Relaxed structures: ZnS

In ZnS, every S atom was replaced by Se or Te. Each began in the structure of ZnS, and the atoms and the lattice relaxed within its symmetry.

ZnSe (R3m), relaxed in PBEsol (Quantum ESPRESSO):
{"group": "R3m", "cell": {"a": 3.981, "c": 58.622}, "sites": [["Se", "3a", 0, 0, 0.1806], ["Se", "3a", 0, 0, 0.4028], ["Se", "3a", 0, 0, 0.5694], ["Se", "3a", 0, 0, 0.6806], ["Se", "3a", 0, 0, 0.7918], ["Se", "3a", 0, 0, 0.9583], ["Zn", "3a", 0, 0, 0.2222], ["Zn", "3a", 0, 0, 0.4445], ["Zn", "3a", 0, 0, 0.611], ["Zn", "3a", 0, 0, 0.7222], ["Zn", "3a", 0, 0, 0.8334], ["Zn", "3a", 0, 0, 0]]}

ZnSe (R3m), relaxed in LDA (SIESTA):
{"group": "R3m", "cell": {"a": 3.975, "c": 58.491}, "sites": [["Se", "3a", 0, 0, 0.0417], ["Se", "3a", 0, 0, 0.2083], ["Se", "3a", 0, 0, 0.3194], ["Se", "3a", 0, 0, 0.4306], ["Se", "3a", 0, 0, 0.5972], ["Se", "3a", 0, 0, 0.8194], ["Zn", "3a", 0, 0, 0], ["Zn", "3a", 0, 0, 0.1666], ["Zn", "3a", 0, 0, 0.2778], ["Zn", "3a", 0, 0, 0.389], ["Zn", "3a", 0, 0, 0.5555], ["Zn", "3a", 0, 0, 0.7778]]}

ZnTe (R3m), relaxed in LDA (SIESTA):
{"group": "R3m", "cell": {"a": 4.284, "c": 63.036}, "sites": [["Te", "3a", 0, 0, 0.0418], ["Te", "3a", 0, 0, 0.2082], ["Te", "3a", 0, 0, 0.3194], ["Te", "3a", 0, 0, 0.4306], ["Te", "3a", 0, 0, 0.5973], ["Te", "3a", 0, 0, 0.8194], ["Zn", "3a", 0, 0, 0.1666], ["Zn", "3a", 0, 0, 0.2778], ["Zn", "3a", 0, 0, 0.389], ["Zn", "3a", 0, 0, 0.5555], ["Zn", "3a", 0, 0, 0.7778], ["Zn", "3a", 0, 0, 0]]}

ZnSe (R3m), held on the lattice of ZnS, relaxed in PBEsol (Quantum ESPRESSO):
{"group": "R3m", "cell": {"a": 3.783, "c": 55.696}, "sites": [["Se", "3a", 0, 0, 0.0418], ["Se", "3a", 0, 0, 0.2082], ["Se", "3a", 0, 0, 0.3194], ["Se", "3a", 0, 0, 0.4306], ["Se", "3a", 0, 0, 0.5972], ["Se", "3a", 0, 0, 0.8194], ["Zn", "3a", 0, 0, 0.0001], ["Zn", "3a", 0, 0, 0.1666], ["Zn", "3a", 0, 0, 0.2778], ["Zn", "3a", 0, 0, 0.389], ["Zn", "3a", 0, 0, 0.5555], ["Zn", "3a", 0, 0, 0.7778]]}

ZnSe (R3m), held on the lattice of ZnS, relaxed in LDA (SIESTA):
{"group": "R3m", "cell": {"a": 3.769, "c": 55.478}, "sites": [["Se", "3a", 0, 0, 0.0417], ["Se", "3a", 0, 0, 0.2082], ["Se", "3a", 0, 0, 0.3194], ["Se", "3a", 0, 0, 0.4306], ["Se", "3a", 0, 0, 0.5972], ["Se", "3a", 0, 0, 0.8194], ["Zn", "3a", 0, 0, 0], ["Zn", "3a", 0, 0, 0.1666], ["Zn", "3a", 0, 0, 0.2778], ["Zn", "3a", 0, 0, 0.389], ["Zn", "3a", 0, 0, 0.5555], ["Zn", "3a", 0, 0, 0.7778]]}
